Relaxed structures: La2Ni4CoSi3

Shear strain was applied to La2Ni4CoSi3 between [100] and [001]. The strain is the decrease of the right angle between them, in hundredths of a radian. Indices refer to the conventional cell of the ordered crystal (P-4m2). Only the atoms relaxed in the strained cells.

La2Ni4CoSi3 (P-4m2), +1.8% shear strain between [100] and [001], spin-polarized, relaxed in r2SCAN (VASP):
{"group": "Pm", "cell": {"a": 4.08, "b": 4.08, "c": 9.632, "beta": 91.03}, "sites": [["Co", "1b", 0.5007, 0.5, 0.5], ["La", "1a", 0.5002, 0, 0.2531], ["La", "1b", 0.9988, 0.5, 0.7469], ["Ni", "1a", 0.004, 0, 0], ["Ni", "1a", 0.5021, 0, 0.6254], ["Ni", "1b", 0.4952, 0.5, 0], ["Ni", "1b", 0.9984, 0.5, 0.3747], ["Si", "1a", 0.0011, 0, 0.5], ["Si", "1a", 0.501, 0, 0.8782], ["Si", "1b", 0.9985, 0.5, 0.1218]]}

La2Ni4CoSi3 (P-4m2), +1.8% shear strain between [100] and [001], spin-polarized, relaxed in PBEsol (VASP):
{"group": "Pm", "cell": {"a": 4.039, "b": 4.039, "c": 9.538, "beta": 91.03}, "sites": [["Co", "1b", 0.504, 0.5, 0.5], ["La", "1a", 0.4997, 0, 0.2534], ["La", "1b", 0.9981, 0.5, 0.7466], ["Ni", "1a", 0.0035, 0, 0], ["Ni", "1a", 0.5013, 0, 0.626], ["Ni", "1b", 0.0001, 0.5, 0.374], ["Ni", "1b", 0.4948, 0.5, 0], ["Si", "1a", 0.0002, 0, 0.5], ["Si", "1a", 0.5002, 0, 0.8774], ["Si", "1b", 0.9982, 0.5, 0.1226]]}

La2Ni4CoSi3 (P-4m2), +3.6% shear strain between [100] and [001], spin-polarized, relaxed in r2SCAN (VASP):
{"group": "Pm", "cell": {"a": 4.081, "b": 4.08, "c": 9.633, "beta": 92.06}, "sites": [["Co", "1b", 0.5014, 0.5, 0.4999], ["La", "1a", 0.5004, 0, 0.253], ["La", "1b", 0.9976, 0.5, 0.747], ["Ni", "1a", 0.0082, 0, 0.9999], ["Ni", "1a", 0.5042, 0, 0.6256], ["Ni", "1b", 0.4901, 0.5, 0], ["Ni", "1b", 0.997, 0.5, 0.3746], ["Si", "1a", 0.0022, 0, 0.5001], ["Si", "1a", 0.5021, 0, 0.8783], ["Si", "1b", 0.9969, 0.5, 0.1217]]}

La2Ni4CoSi3 (P-4m2), +3.6% shear strain between [100] and [001], spin-polarized, relaxed in PBEsol (VASP):
{"group": "Pm", "cell": {"a": 4.04, "b": 4.039, "c": 9.539, "beta": 92.06}, "sites": [["Co", "1b", 0.508, 0.5, 0.4999], ["La", "1a", 0.4994, 0, 0.2533], ["La", "1b", 0.9961, 0.5, 0.7466], ["Ni", "1a", 0.007, 0, 0.9999], ["Ni", "1a", 0.5026, 0, 0.6262], ["Ni", "1b", 0.0003, 0.5, 0.374], ["Ni", "1b", 0.4895, 0.5, 0], ["Si", "1a", 0.0003, 0, 0.5001], ["Si", "1a", 0.5003, 0, 0.8775], ["Si", "1b", 0.9965, 0.5, 0.1225]]}

La2Ni4CoSi3 (P-4m2), +5.4% shear strain between [100] and [001], spin-polarized, relaxed in r2SCAN (VASP):
{"group": "Pm", "cell": {"a": 4.081, "b": 4.08, "c": 9.635, "beta": 93.09}, "sites": [["Co", "1b", 0.502, 0.5, 0.4997], ["La", "1a", 0.5004, 0, 0.2528], ["La", "1b", 0.9965, 0.5, 0.7471], ["Ni", "1a", 0.0126, 0, 0.9999], ["Ni", "1a", 0.5064, 0, 0.6258], ["Ni", "1b", 0.485, 0.5, 0], ["Ni", "1b", 0.9951, 0.5, 0.3744], ["Si", "1a", 0.0034, 0, 0.5002], ["Si", "1a", 0.5034, 0, 0.8785], ["Si", "1b", 0.9953, 0.5, 0.1215]]}

La2Ni4CoSi3 (P-4m2), +5.4% shear strain between [100] and [001], spin-polarized, relaxed in PBEsol (VASP):
{"group": "Pm", "cell": {"a": 4.041, "b": 4.039, "c": 9.541, "beta": 93.09}, "sites": [["Co", "1b", 0.5123, 0.5, 0.4998], ["La", "1a", 0.499, 0, 0.2532], ["La", "1b", 0.9942, 0.5, 0.7466], ["Ni", "1a", 0.0105, 0, 0.9999], ["Ni", "1a", 0.5038, 0, 0.6264], ["Ni", "1b", 0.0006, 0.5, 0.3739], ["Ni", "1b", 0.4841, 0.5, 0], ["Si", "1a", 0.0004, 0, 0.5003], ["Si", "1a", 0.5005, 0, 0.8777], ["Si", "1b", 0.9946, 0.5, 0.1222]]}
